Relaxed structures from a DFT study of In on Nb's site in LiNbO3 (R3c)

They can include metastable forms and reference structures, such as a clean host or a free molecule. Learned potentials proposed many of the starting structures, and made any amorphous part.

A periodic cell (InLi16Nb15O48, charge -2), relaxed in r2SCAN:
80
Lattice="-5.1376 -8.8986 0 -10.2753 0 0 -5.1376 -2.9662 -9.2559" pbc="T T T"
Li -15.431 -11.829 -9.254
Li -5.138 -2.966 -9.185
Nb -17.973 -10.368 -8.548
Nb -12.861 -10.375 -8.549
Nb -15.407 -5.951 -8.548
Nb -10.272 -5.93 -8.535
O -14.544 -10.55 -7.677
O -9.375 -10.485 -7.722
O -17.277 -8.826 -7.676
O -12.164 -8.831 -7.677
O -14.423 -7.322 -7.67
O -9.299 -7.308 -7.661
O -11.957 -6.097 -7.665
O -6.824 -6.12 -7.684
O -14.672 -4.434 -7.729
O -9.574 -4.397 -7.662
O -6.779 -2.87 -7.727
O -11.841 -2.844 -7.677
Li -15.414 -8.903 -6.935
Li -10.303 -8.939 -6.897
Li -7.654 -4.462 -6.907
Li -12.858 -4.417 -6.9
In -5.138 -2.97 -6.279
Nb -12.835 -7.402 -6.222
Nb -7.724 -7.413 -6.224
Nb -10.271 -2.98 -6.223
O -13.555 -5.885 -5.354
O -8.439 -5.906 -5.357
O -11.215 -4.356 -5.356
O -16.094 -10.325 -5.348
O -11.027 -10.183 -5.328
O -13.838 -8.775 -5.348
O -8.675 -8.794 -5.35
O -16.313 -7.596 -5.341
O -11.175 -7.536 -5.348
O -6.222 -4.462 -5.335
O -13.575 -3.154 -5.331
O -8.6 -3.112 -5.344
Li -12.828 -10.366 -4.631
Li -10.274 -5.933 -4.566
Li -5.162 -5.924 -4.626
Li -12.843 -1.503 -4.626
Nb -10.321 -8.983 -3.959
Nb -12.895 -4.366 -3.959
Nb -7.61 -4.441 -3.962
Nb -15.412 -8.896 -3.925
O -9.604 -7.368 -3.076
O -11.85 -5.791 -3.074
O -9.364 -4.64 -3.08
O -6.817 -9.08 -3.042
O -11.968 -9.048 -2.987
O -14.727 -7.358 -3.039
O -6.729 -5.835 -2.988
O -4.268 -4.619 -3.036
O -12.13 -2.912 -2.986
O -7.001 -2.895 -3.028
O -9.286 -1.363 -3.037
O -4.147 -1.39 -3.034
Li -12.821 -7.368 -2.301
Li -7.758 -7.416 -2.305
Li -10.247 -3.013 -2.306
Li -5.136 -2.968 -2.281
Nb -10.279 -5.936 -1.709
Nb -5.146 -5.939 -1.597
Nb -7.712 -1.473 -1.597
Nb -2.561 -1.482 -1.595
O -8.419 -8.841 -0.751
O -11.286 -7.278 -0.757
O -8.606 -6.138 -0.755
O -10.928 -4.384 -0.756
O -8.689 -2.865 -0.751
O -13.544 -8.847 -0.714
O -6.118 -7.308 -0.723
O -13.726 -6.092 -0.75
O -5.826 -4.391 -0.714
O -3.562 -2.85 -0.715
O -6.032 -1.658 -0.708
O -11.17 -1.645 -0.716
Li -12.805 -4.454 -0.004
Li -7.727 -4.479 -0.002

A periodic cell (InLi16Nb15O48, atomic moments summing to 1.7 μB), relaxed in r2SCAN:
80
Lattice="-5.1376 -8.8986 0 -10.2753 0 0 -5.1376 -2.9662 -9.2559" pbc="T T T"
Li -5.141 -2.966 -9.249
Nb -17.99 -10.361 -8.556
Nb -12.862 -10.391 -8.555
Nb -15.395 -5.943 -8.554
Nb -10.27 -5.931 -8.534
O -14.556 -10.559 -7.676
O -9.401 -10.463 -7.739
O -12.158 -8.872 -7.657
O -17.28 -8.815 -7.675
O -14.413 -7.328 -7.669
O -9.274 -7.284 -7.65
O -11.948 -6.136 -7.658
O -6.791 -6.093 -7.662
O -14.643 -4.429 -7.737
O -6.792 -2.9 -7.74
O -11.889 -2.831 -7.651
O -9.61 -4.386 -7.65
Li -15.416 -8.904 -6.937
Li -10.279 -8.884 -6.937
Li -12.827 -4.467 -6.945
Li -7.715 -4.458 -6.939
In -5.143 -2.968 -6.393
Nb -12.871 -7.423 -6.236
Nb -7.688 -7.435 -6.237
Nb -10.272 -2.939 -6.235
O -11.171 -7.633 -5.356
O -8.362 -5.86 -5.358
O -6.208 -4.464 -5.366
O -11.302 -4.315 -5.364
O -13.585 -3.128 -5.355
O -16.106 -10.31 -5.347
O -11.038 -10.208 -5.346
O -13.843 -8.794 -5.345
O -8.679 -8.769 -5.338
O -16.294 -7.594 -5.341
O -13.532 -5.895 -5.342
O -8.622 -3.128 -5.334
Li -7.692 -10.364 -4.61
Li -10.272 -5.929 -4.588
Li -5.139 -5.943 -4.611
Li -7.719 -1.478 -4.611
Nb -15.409 -8.897 -3.91
Nb -10.277 -8.904 -3.887
Nb -12.84 -4.449 -3.886
Nb -7.704 -4.445 -3.889
O -9.574 -7.335 -3.063
O -11.838 -5.839 -3.063
O -9.412 -4.629 -3.07
O -4.27 -4.6 -3.069
O -6.989 -2.895 -3.061
O -4.156 -1.401 -3.058
O -6.818 -9.094 -3.042
O -11.941 -9.049 -2.984
O -14.735 -7.345 -3.04
O -6.74 -5.812 -2.986
O -12.142 -2.936 -2.983
O -9.272 -1.362 -3.038
Li -12.84 -7.396 -2.298
Li -7.724 -7.422 -2.303
Li -10.258 -2.982 -2.299
Li -5.135 -2.968 -2.261
Nb -10.274 -5.939 -1.624
Nb -5.147 -5.94 -1.593
Nb -7.709 -1.472 -1.591
Nb -2.557 -1.481 -1.589
O -8.422 -8.833 -0.765
O -13.717 -6.088 -0.763
O -8.688 -2.872 -0.759
O -13.536 -8.84 -0.72
O -11.272 -7.293 -0.74
O -6.125 -7.3 -0.723
O -8.596 -6.116 -0.74
O -10.948 -4.388 -0.743
O -5.814 -4.39 -0.717
O -3.564 -2.841 -0.713
O -11.168 -1.655 -0.719
O -6.035 -1.665 -0.708
Li -10.289 -8.891 0
Li -7.701 -4.458 -0.003
Li -12.83 -4.442 -0.006

A periodic cell (InLi16Nb15O48, charge +2), relaxed in r2SCAN:
80
Lattice="-5.1376 -8.8986 0 -10.2753 0 0 -5.1376 -2.9662 -9.2559" pbc="T T T"
Li -12.862 -7.426 -9.161
Li -7.837 -7.437 -9.22
Li -10.17 -3.028 -9.234
Nb -17.611 -10.291 -8.718
Nb -15.565 -6.078 -8.699
O -14.511 -3.031 -8.659
Nb -12.821 -10.35 -8.479
Nb -10.292 -5.895 -8.489
O -14.492 -4.239 -7.851
O -14.525 -10.533 -7.63
O -17.268 -8.806 -7.618
O -12.183 -8.774 -7.632
O -9.287 -7.284 -7.628
O -14.433 -7.17 -7.633
O -11.951 -6.061 -7.604
O -6.826 -6.051 -7.614
O -9.583 -4.358 -7.642
O -11.862 -2.801 -7.615
O -6.699 -2.765 -7.569
Li -7.694 -4.381 -7.037
Li -15.354 -8.857 -6.888
Li -12.756 -4.354 -6.824
Li -10.43 -8.674 -6.725
Nb -7.743 -7.43 -6.197
Nb -12.886 -7.325 -6.204
Nb -10.256 -2.941 -6.191
In -5.188 -2.984 -6.132
O -13.87 -8.729 -5.35
O -16.089 -10.311 -5.292
O -11.005 -10.133 -5.3
O -8.715 -8.783 -5.341
O -16.345 -7.577 -5.294
O -11.226 -7.534 -5.279
O -8.498 -5.909 -5.279
O -13.579 -5.824 -5.311
O -6.175 -4.546 -5.292
O -11.239 -4.313 -5.328
O -13.617 -3.112 -5.313
O -8.57 -3.128 -5.324
Li -12.883 -10.343 -4.798
Li -10.373 -5.922 -4.685
Li -7.72 -10.376 -4.621
Li -15.382 -5.97 -4.554
Nb -7.615 -4.564 -4.063
Nb -10.373 -8.953 -3.9
Nb -15.42 -8.872 -3.933
Nb -12.881 -4.338 -3.929
O -6.933 -2.94 -3.061
O -14.75 -7.368 -2.951
O -9.567 -7.325 -3.035
O -11.826 -5.745 -3.031
O -9.361 -4.507 -2.996
O -12.158 -2.866 -2.985
O -9.256 -1.293 -2.963
O -4.155 -1.344 -2.994
O -6.748 -9.061 -2.919
O -11.972 -9.01 -2.865
O -6.746 -5.814 -2.936
O -4.229 -4.651 -2.949
Li -12.843 -7.299 -2.58
Li -10.306 -2.862 -2.41
Li -7.702 -7.448 -2.224
Li -5.063 -3.004 -2.248
Nb -10.102 -5.848 -1.85
Nb -7.612 -1.733 -1.74
Nb -5.175 -5.893 -1.551
Nb -2.637 -1.488 -1.579
Li -15.581 -8.899 -1.05
O -8.362 -8.839 -0.667
O -11.154 -7.329 -0.732
O -6.179 -7.262 -0.702
O -8.627 -6.089 -0.691
O -11.032 -4.456 -0.656
O -5.839 -4.375 -0.662
O -8.711 -2.865 -0.741
O -3.585 -2.861 -0.685
O -11.183 -1.692 -0.722
O -6.02 -1.675 -0.694
O -13.531 -8.943 -0.521
O -13.82 -6.239 -0.525

A periodic cell (InLi16Nb15O48, charge +4, atomic moments summing to 1.7 μB), relaxed in r2SCAN:
80
Lattice="-5.1376 -8.8986 0 -10.2753 0 0 -5.1376 -2.9662 -9.2559" pbc="T T T"
Nb -17.968 -10.387 -8.552
Nb -12.859 -10.389 -8.552
Nb -15.383 -5.963 -8.579
Nb -10.241 -5.952 -8.589
O -11.94 -6.258 -7.756
O -6.939 -3.032 -7.788
O -14.564 -10.583 -7.701
O -17.302 -8.822 -7.657
O -14.42 -7.395 -7.687
O -9.201 -7.26 -7.68
O -14.486 -4.53 -7.733
O -11.876 -2.841 -7.662
O -9.365 -10.531 -7.644
O -6.716 -6.049 -7.6
O -9.694 -4.421 -7.635
O -12.098 -9.018 -7.492
Li -10.183 -8.84 -7.213
Li -12.647 -4.556 -7.134
Li -15.457 -8.953 -6.961
Li -7.887 -4.536 -6.984
In -5.25 -3.132 -6.679
Nb -12.973 -7.41 -6.342
Nb -10.263 -2.912 -6.266
Nb -7.652 -7.431 -6.242
O -16.062 -10.276 -5.377
O -11.159 -7.401 -5.4
O -13.514 -5.838 -5.396
O -8.309 -5.826 -5.39
O -11.451 -4.212 -5.377
O -8.622 -3.192 -5.36
O -13.777 -8.779 -5.316
O -8.732 -8.732 -5.288
O -16.28 -7.612 -5.341
O -5.999 -4.456 -5.227
O -5.451 -1.675 -5.011
Li -10.204 -5.659 -4.85
Li -17.786 -10.184 -4.58
Li -15.363 -6.018 -4.574
Li -7.831 -1.555 -4.51
O -4.49 -2.239 -4.164
Nb -10.385 -8.444 -4.045
Nb -15.373 -8.9 -3.92
Nb -12.776 -4.619 -3.868
Nb -7.755 -4.509 -3.867
O -6.806 -9.15 -3.06
O -11.894 -9.062 -3.104
O -4.285 -4.663 -3.149
O -9.463 -4.644 -3.061
O -12.332 -2.89 -3.15
O -7.016 -2.93 -3.089
O -4.288 -1.352 -3.117
O -14.716 -7.365 -3.032
O -9.495 -7.28 -2.963
O -11.842 -5.915 -2.984
O -6.771 -5.846 -2.983
O -9.248 -1.368 -3.049
Li -10.235 -2.965 -2.373
Li -7.647 -7.5 -2.288
Li -12.863 -7.468 -2.212
Li -5.23 -3.153 -2.183
Nb -5.14 -5.976 -1.618
Nb -7.67 -1.511 -1.627
Nb -2.468 -1.53 -1.572
Nb -10.232 -5.906 -1.509
O -8.422 -8.89 -0.852
O -13.461 -8.841 -0.763
O -5.788 -4.416 -0.759
O -8.665 -2.879 -0.777
O -3.542 -2.873 -0.761
O -5.99 -1.697 -0.769
O -11.238 -7.276 -0.703
O -6.142 -7.32 -0.713
O -13.744 -6.134 -0.728
O -10.986 -4.358 -0.732
O -11.089 -1.665 -0.724
O -8.569 -6.073 -0.645
Li -15.343 -8.877 -0.304
Li -10.275 -8.915 -0.06
Li -7.63 -4.404 -0.098
Li -12.864 -4.489 -0.005

A periodic cell (InLi16Nb15O48, charge -1, atomic moments summing to 0.8 μB), relaxed in r2SCAN:
80
Lattice="-5.1376 -8.8986 0 -10.2753 0 0 -5.1376 -2.9662 -9.2559" pbc="T T T"
Li -15.429 -11.834 -9.251
Li -17.974 -7.415 -9.25
Li -10.273 -11.851 -9.217
Nb -17.968 -10.366 -8.556
Nb -12.866 -10.387 -8.557
Nb -15.411 -5.948 -8.545
Nb -10.273 -5.921 -8.537
O -14.543 -10.56 -7.675
O -9.365 -10.493 -7.719
O -12.15 -8.861 -7.665
O -17.288 -8.823 -7.671
O -14.418 -7.332 -7.665
O -9.284 -7.292 -7.662
O -6.807 -6.113 -7.658
O -14.641 -4.45 -7.736
O -9.578 -4.394 -7.659
O -6.778 -2.876 -7.735
O -11.842 -2.841 -7.679
O -11.942 -6.125 -7.648
Li -10.262 -8.904 -6.962
Li -15.429 -8.917 -6.936
Li -12.826 -4.425 -6.908
Li -7.676 -4.45 -6.898
In -5.117 -3.003 -6.34
Nb -12.874 -7.428 -6.242
Nb -7.726 -7.417 -6.219
Nb -10.279 -2.969 -6.224
O -11.177 -7.664 -5.352
O -11.236 -4.355 -5.363
O -16.104 -10.32 -5.348
O -11.094 -10.193 -5.34
O -13.857 -8.787 -5.346
O -8.703 -8.793 -5.343
O -16.318 -7.592 -5.336
O -13.531 -5.915 -5.339
O -8.431 -5.905 -5.344
O -6.231 -4.426 -5.323
O -13.597 -3.168 -5.312
O -8.621 -3.119 -5.331
Li -10.286 -5.921 -4.569
Li -5.154 -5.919 -4.615
Li -12.848 -1.493 -4.647
Li -7.766 -1.475 -4.596
Nb -15.429 -8.89 -3.915
Nb -10.268 -8.878 -3.869
Nb -12.883 -4.371 -3.947
Nb -7.631 -4.432 -3.942
O -11.825 -5.798 -3.073
O -9.37 -4.633 -3.059
O -4.179 -1.398 -3.05
O -6.834 -9.08 -3.039
O -11.943 -9.044 -2.989
O -14.734 -7.36 -3.034
O -9.555 -7.341 -3.045
O -6.725 -5.819 -2.991
O -4.253 -4.631 -3.03
O -12.133 -2.904 -2.989
O -7.007 -2.875 -3.034
O -9.293 -1.347 -3.022
Li -12.825 -7.36 -2.31
Li -7.718 -7.397 -2.276
Li -10.247 -2.991 -2.311
Li -5.144 -2.978 -2.273
Nb -10.291 -5.882 -1.655
Nb -5.144 -5.933 -1.598
Nb -7.713 -1.474 -1.594
Nb -2.553 -1.486 -1.597
O -8.42 -8.84 -0.761
O -11.269 -7.268 -0.757
O -13.535 -8.84 -0.721
O -6.126 -7.302 -0.727
O -13.728 -6.095 -0.739
O -8.616 -6.116 -0.738
O -10.966 -4.359 -0.741
O -5.819 -4.386 -0.717
O -8.694 -2.862 -0.743
O -3.565 -2.843 -0.72
O -6.038 -1.659 -0.701
O -11.174 -1.64 -0.699
Li -7.709 -4.47 -0.012

A periodic cell (InLi16Nb15O48, charge +1, atomic moments summing to 0.9 μB), relaxed in r2SCAN:
80
Lattice="-5.1376 -8.8986 0 -10.2753 0 0 -5.1376 -2.9662 -9.2559" pbc="T T T"
Li -7.733 -7.432 -9.246
Nb -18.002 -10.363 -8.585
Nb -15.397 -5.974 -8.568
Nb -10.262 -5.905 -8.591
Nb -12.888 -10.366 -8.539
O -14.507 -4.524 -7.754
O -14.591 -10.529 -7.68
O -9.425 -10.532 -7.73
O -17.319 -8.833 -7.681
O -14.411 -7.351 -7.675
O -9.251 -7.273 -7.711
O -11.924 -6.191 -7.684
O -6.902 -2.905 -7.684
O -11.9 -2.837 -7.701
O -12.133 -8.9 -7.601
O -6.772 -6.093 -7.63
O -9.656 -4.382 -7.649
Li -10.226 -8.829 -7.172
Li -12.697 -4.532 -7.074
Li -15.457 -8.893 -6.938
Li -7.797 -4.479 -6.901
In -5.194 -3.159 -6.576
Nb -7.726 -7.405 -6.261
Nb -10.322 -2.897 -6.264
Nb -12.886 -7.408 -6.246
O -16.124 -10.271 -5.363
O -8.763 -8.812 -5.392
O -11.183 -7.661 -5.356
O -8.489 -5.918 -5.379
O -13.536 -5.845 -5.373
O -6.266 -4.443 -5.355
O -11.458 -4.221 -5.401
O -13.847 -8.779 -5.346
O -16.347 -7.586 -5.34
O -8.702 -3.146 -5.338
O -3.619 -2.817 -5.099
Li -10.313 -5.808 -4.656
Li -7.609 -10.223 -4.559
Li -5.162 -5.898 -4.629
O -4.861 -2.319 -4.512
Li -7.942 -1.514 -4.481
Nb -7.656 -4.489 -3.984
Nb -15.416 -8.849 -3.918
Nb -10.205 -8.754 -3.927
Nb -12.828 -4.475 -3.87
O -11.908 -9.204 -3.199
O -9.437 -4.685 -3.09
O -4.269 -4.636 -3.071
O -7.087 -2.927 -3.066
O -6.799 -9.08 -3.019
O -14.719 -7.336 -3.037
O -9.545 -7.334 -2.992
O -11.867 -5.845 -3.048
O -6.75 -5.844 -3.009
O -12.181 -2.912 -2.987
O -9.302 -1.343 -3.048
O -4.119 -1.194 -2.867
Li -5.162 -2.951 -2.483
Li -10.232 -2.977 -2.385
Li -12.828 -7.441 -2.288
Li -7.666 -7.43 -2.239
Nb -10.248 -5.854 -1.598
Nb -5.162 -5.911 -1.616
Nb -7.701 -1.511 -1.637
Nb -2.518 -1.479 -1.542
O -13.492 -8.819 -0.815
O -11.278 -7.254 -0.771
O -8.685 -2.883 -0.778
O -8.392 -8.815 -0.733
O -6.151 -7.27 -0.712
O -13.759 -6.092 -0.736
O -8.606 -6.07 -0.693
O -10.997 -4.352 -0.732
O -5.824 -4.368 -0.75
O -3.519 -2.843 -0.688
O -6.032 -1.655 -0.739
O -11.112 -1.616 -0.679
Li -15.358 -8.832 -0.233
Li -10.308 -8.857 -0.055
Li -7.669 -4.43 -0.008

A periodic cell (InLi16Nb15O48, charge +3, atomic moments summing to 0.9 μB), relaxed in r2SCAN:
80
Lattice="-5.1376 -8.8986 0 -10.2753 0 0 -5.1376 -2.9662 -9.2559" pbc="T T T"
Nb -17.942 -10.39 -8.569
Nb -15.403 -5.974 -8.593
Nb -10.226 -5.941 -8.574
Nb -12.848 -10.383 -8.536
O -11.94 -6.238 -7.755
O -6.925 -3.015 -7.799
O -14.557 -10.573 -7.701
O -17.301 -8.849 -7.652
O -14.421 -7.398 -7.689
O -9.216 -7.293 -7.706
O -14.501 -4.559 -7.74
O -11.836 -2.869 -7.714
O -9.327 -10.602 -7.627
O -6.753 -6.103 -7.643
O -9.643 -4.435 -7.621
O -12.09 -8.998 -7.481
Li -10.148 -8.897 -7.217
Li -12.656 -4.543 -7.133
Li -15.463 -8.95 -6.962
Li -7.809 -4.527 -6.902
In -5.261 -3.177 -6.616
Nb -12.97 -7.389 -6.34
Nb -10.276 -2.909 -6.276
Nb -7.682 -7.416 -6.247
O -16.071 -10.268 -5.387
O -11.178 -7.353 -5.386
O -8.405 -5.902 -5.381
O -13.546 -5.819 -5.392
O -11.474 -4.196 -5.393
O -13.781 -8.763 -5.321
O -8.762 -8.769 -5.33
O -16.304 -7.602 -5.338
O -6.165 -4.407 -5.272
O -8.672 -3.18 -5.33
O -5.516 -1.636 -4.996
Li -10.205 -5.601 -4.772
Li -17.802 -10.169 -4.584
Li -5.143 -5.921 -4.605
Li -7.834 -1.547 -4.507
Nb -10.382 -8.429 -4.072
O -4.664 -2.262 -4.1
Nb -7.609 -4.505 -3.958
Nb -15.376 -8.878 -3.926
Nb -12.782 -4.626 -3.856
O -12.315 -2.889 -3.155
O -4.279 -1.335 -3.163
O -11.882 -9.073 -3.11
O -6.81 -9.142 -3.062
O -9.405 -4.693 -3.083
O -4.234 -4.675 -3.066
O -9.257 -1.354 -3.052
O -14.696 -7.373 -3.024
O -11.82 -5.922 -3.008
O -6.718 -5.867 -2.993
O -7.044 -2.926 -3.035
O -9.468 -7.332 -2.947
Li -10.207 -3.003 -2.463
Li -7.626 -7.488 -2.271
Li -12.831 -7.465 -2.198
Li -5.237 -3.168 -2.162
Nb -5.133 -5.983 -1.606
Nb -10.175 -5.87 -1.562
Nb -7.676 -1.52 -1.622
Nb -2.459 -1.524 -1.572
O -8.409 -8.892 -0.845
O -13.463 -8.838 -0.777
O -10.981 -4.356 -0.762
O -8.673 -2.876 -0.765
O -3.543 -2.867 -0.769
O -5.991 -1.7 -0.759
O -6.129 -7.33 -0.702
O -11.223 -7.243 -0.732
O -13.741 -6.144 -0.706
O -8.54 -6.07 -0.652
O -5.786 -4.425 -0.747
O -11.093 -1.65 -0.715
Li -15.326 -8.872 -0.23
Li -10.279 -8.893 -0.087
Li -7.623 -4.396 -0.1
Li -12.859 -4.495 -0.006

A periodic cell (InLi16Nb15O48, charge -3, atomic moments summing to 0.9 μB), relaxed in r2SCAN:
80
Lattice="-5.1376 -8.8986 0 -10.2753 0 0 -5.1376 -2.9662 -9.2559" pbc="T T T"
Li -15.423 -11.844 -9.253
Li -5.143 -2.949 -9.183
Nb -12.855 -10.416 -8.589
Nb -10.259 -5.97 -8.591
Nb -17.972 -10.36 -8.543
Nb -15.41 -5.941 -8.546
O -14.549 -10.534 -7.656
O -9.377 -10.481 -7.715
O -17.269 -8.828 -7.665
O -14.438 -7.313 -7.668
O -9.288 -7.324 -7.659
O -6.826 -6.115 -7.681
O -14.669 -4.43 -7.719
O -6.773 -2.888 -7.716
O -11.853 -2.841 -7.673
O -12.203 -8.844 -7.642
O -11.964 -6.079 -7.649
O -9.607 -4.408 -7.624
Li -15.402 -8.902 -6.928
Li -10.32 -8.946 -6.909
Li -7.661 -4.472 -6.91
Li -12.849 -4.415 -6.902
Nb -12.794 -7.387 -6.276
Nb -10.234 -2.989 -6.265
In -5.145 -2.97 -6.268
Nb -7.736 -7.412 -6.22
O -8.446 -5.904 -5.351
O -16.1 -10.328 -5.338
O -11.035 -10.18 -5.324
O -8.674 -8.799 -5.341
O -13.845 -8.72 -5.312
O -16.325 -7.589 -5.343
O -11.158 -7.532 -5.345
O -13.563 -5.873 -5.341
O -6.221 -4.472 -5.327
O -11.219 -4.311 -5.308
O -13.59 -3.134 -5.326
O -8.581 -3.105 -5.338
Li -12.839 -10.342 -4.655
Li -10.278 -5.915 -4.563
Li -5.158 -5.944 -4.634
Li -12.832 -1.502 -4.631
Nb -10.326 -8.974 -3.95
Nb -15.397 -8.935 -3.977
Nb -12.9 -4.404 -4.006
Nb -7.611 -4.434 -3.951
O -9.6 -7.364 -3.068
O -11.85 -5.802 -3.066
O -9.367 -4.635 -3.075
O -6.825 -9.066 -3.029
O -11.973 -9.041 -2.98
O -14.763 -7.374 -2.996
O -6.745 -5.832 -2.981
O -4.276 -4.603 -3.012
O -12.168 -2.931 -2.953
O -6.99 -2.898 -3.014
O -9.275 -1.381 -3.035
O -4.162 -1.379 -3.027
Li -12.834 -7.371 -2.305
Li -7.754 -7.417 -2.296
Li -10.266 -3.024 -2.316
Li -5.123 -2.962 -2.269
Nb -10.286 -5.935 -1.698
Nb -5.11 -5.943 -1.643
Nb -7.724 -1.473 -1.595
Nb -2.518 -1.469 -1.65
O -8.617 -6.124 -0.754
O -10.939 -4.383 -0.751
O -13.55 -8.847 -0.706
O -8.427 -8.83 -0.734
O -11.281 -7.287 -0.748
O -6.126 -7.261 -0.673
O -13.707 -6.09 -0.744
O -5.834 -4.392 -0.695
O -8.686 -2.873 -0.741
O -3.571 -2.794 -0.679
O -11.149 -1.642 -0.716
O -6.046 -1.65 -0.708
Li -7.717 -4.492 0.001
Li -12.813 -4.431 -0.011

A periodic cell (InLi16Nb15O48, charge +3, atomic moments summing to 0.8 μB), relaxed in r2SCAN:
80
Lattice="-5.1376 -8.8986 0 -10.2753 0 0 -5.1376 -2.9662 -9.2559" pbc="T T T"
Li -7.84 -7.428 -9.219
Li -10.161 -3.043 -9.249
Li -12.832 -7.411 -9.147
Nb -17.623 -10.269 -8.705
Nb -15.559 -6.097 -8.712
O -14.532 -3.037 -8.661
Nb -12.841 -10.353 -8.482
Nb -10.28 -5.9 -8.507
O -14.5 -4.225 -7.852
O -14.566 -10.544 -7.639
O -17.261 -8.79 -7.611
O -12.189 -8.798 -7.613
O -9.275 -7.272 -7.63
O -14.435 -7.183 -7.63
O -11.948 -6.106 -7.633
O -6.814 -6.044 -7.62
O -9.641 -4.344 -7.634
O -6.783 -2.827 -7.605
O -11.983 -2.767 -7.517
Li -7.749 -4.426 -7.024
Li -15.358 -8.844 -6.883
Li -12.729 -4.45 -6.903
Li -10.413 -8.664 -6.735
Nb -7.723 -7.415 -6.199
Nb -12.88 -7.323 -6.208
In -5.245 -2.988 -6.216
Nb -10.271 -2.912 -6.19
O -13.557 -5.763 -5.352
O -16.077 -10.281 -5.284
O -10.989 -10.143 -5.322
O -13.859 -8.72 -5.341
O -8.712 -8.745 -5.333
O -16.332 -7.554 -5.282
O -11.233 -7.531 -5.268
O -8.487 -5.887 -5.294
O -6.169 -4.525 -5.275
O -11.318 -4.284 -5.33
O -8.616 -3.129 -5.299
O -13.625 -2.947 -5.329
Li -12.872 -10.342 -4.779
Li -10.352 -5.913 -4.701
Li -7.651 -10.259 -4.572
Li -15.353 -5.949 -4.571
Nb -7.614 -4.568 -4.053
Nb -10.36 -8.957 -3.912
Nb -15.4 -8.85 -3.935
Nb -12.805 -4.445 -3.859
O -9.571 -7.339 -3.013
O -11.854 -5.814 -2.987
O -4.227 -4.634 -2.994
O -9.392 -4.536 -2.997
O -12.164 -2.889 -3.009
O -6.956 -2.949 -3.048
O -4.132 -1.363 -3.027
O -6.729 -9.064 -2.918
O -11.957 -9.036 -2.879
O -14.731 -7.349 -2.944
O -6.751 -5.822 -2.933
O -9.256 -1.265 -2.933
Li -12.847 -7.372 -2.528
Li -10.295 -2.856 -2.433
Li -5.06 -3.001 -2.26
Li -7.682 -7.466 -2.245
Nb -10.061 -5.868 -1.805
Nb -7.614 -1.738 -1.731
Nb -5.18 -5.899 -1.556
Nb -2.631 -1.487 -1.587
Li -15.558 -8.911 -1.098
O -8.362 -8.833 -0.692
O -11.145 -7.346 -0.703
O -6.166 -7.258 -0.683
O -8.589 -6.076 -0.676
O -11.032 -4.484 -0.661
O -5.826 -4.37 -0.681
O -8.709 -2.875 -0.728
O -3.587 -2.86 -0.694
O -11.182 -1.714 -0.739
O -6.021 -1.664 -0.692
O -13.534 -8.957 -0.481
O -13.813 -6.232 -0.525

A periodic cell (InLi16Nb15O48, charge +2), relaxed in r2SCAN:
80
Lattice="-5.1376 -8.8986 0 -10.2753 0 0 -5.1376 -2.9662 -9.2559" pbc="T T T"
Li -12.825 -7.489 -9.231
Li -10.227 -2.996 -9.225
Nb -17.722 -10.341 -8.676
Nb -15.338 -5.966 -8.568
Nb -12.914 -10.411 -8.505
Nb -10.312 -5.863 -8.535
Li -10.365 -8.744 -8.064
O -14.599 -4.448 -7.782
O -17.286 -8.827 -7.661
O -12.23 -8.821 -7.681
O -9.238 -7.256 -7.706
O -14.566 -10.561 -7.62
O -14.468 -7.309 -7.593
O -11.926 -6.142 -7.592
O -6.806 -5.998 -7.603
O -9.573 -4.367 -7.649
O -11.841 -2.861 -7.649
O -9.302 -10.434 -7.464
O -6.721 -2.77 -7.543
Li -15.426 -8.925 -6.862
Li -12.804 -4.46 -6.884
Li -7.73 -4.317 -6.904
O -9.797 -9.58 -6.36
Nb -7.668 -7.226 -6.386
In -5.093 -3.202 -6.306
Nb -12.845 -7.479 -6.19
Nb -10.315 -2.996 -6.184
O -8.766 -9.002 -5.497
O -16.118 -10.358 -5.289
O -13.874 -8.813 -5.312
O -16.409 -7.659 -5.332
O -11.186 -7.737 -5.251
O -8.493 -5.98 -5.269
O -13.522 -5.944 -5.309
O -6.229 -4.529 -5.261
O -11.253 -4.38 -5.327
O -13.629 -3.204 -5.279
O -8.62 -3.176 -5.317
Li -15.404 -6.004 -4.603
Li -10.333 -5.909 -4.598
Li -12.854 -1.607 -4.568
Li -8.016 -1.538 -4.455
Nb -15.508 -8.898 -3.91
Nb -12.9 -4.425 -3.921
Nb -7.618 -4.445 -3.931
Nb -10.284 -8.78 -3.769
O -14.782 -7.358 -3.053
O -4.212 -1.39 -3.112
O -11.97 -9.083 -2.986
O -6.898 -9.078 -3.031
O -9.501 -7.363 -2.954
O -11.819 -5.836 -3.023
O -4.269 -4.653 -2.994
O -9.406 -4.616 -3.011
O -12.167 -2.923 -2.981
O -7.039 -2.868 -3.048
O -9.316 -1.325 -2.979
O -6.79 -5.827 -2.908
Li -12.889 -7.36 -2.421
Li -10.303 -2.918 -2.367
Li -5.142 -2.959 -2.304
Li -7.7 -7.419 -2.164
Nb -10.243 -5.752 -1.666
Nb -5.173 -5.963 -1.621
Nb -7.764 -1.47 -1.563
Nb -2.574 -1.505 -1.595
O -8.385 -8.845 -0.693
O -11.213 -7.316 -0.736
O -13.776 -6.17 -0.67
O -8.65 -6.123 -0.683
O -11.043 -4.384 -0.662
O -8.711 -2.918 -0.741
O -3.624 -2.831 -0.747
O -11.202 -1.672 -0.699
O -6.072 -1.676 -0.691
O -13.561 -8.864 -0.618
O -6.109 -7.297 -0.625
O -5.794 -4.473 -0.597
Li -2.678 -4.444 -0.124
Li -0.062 -0.041 -0.052
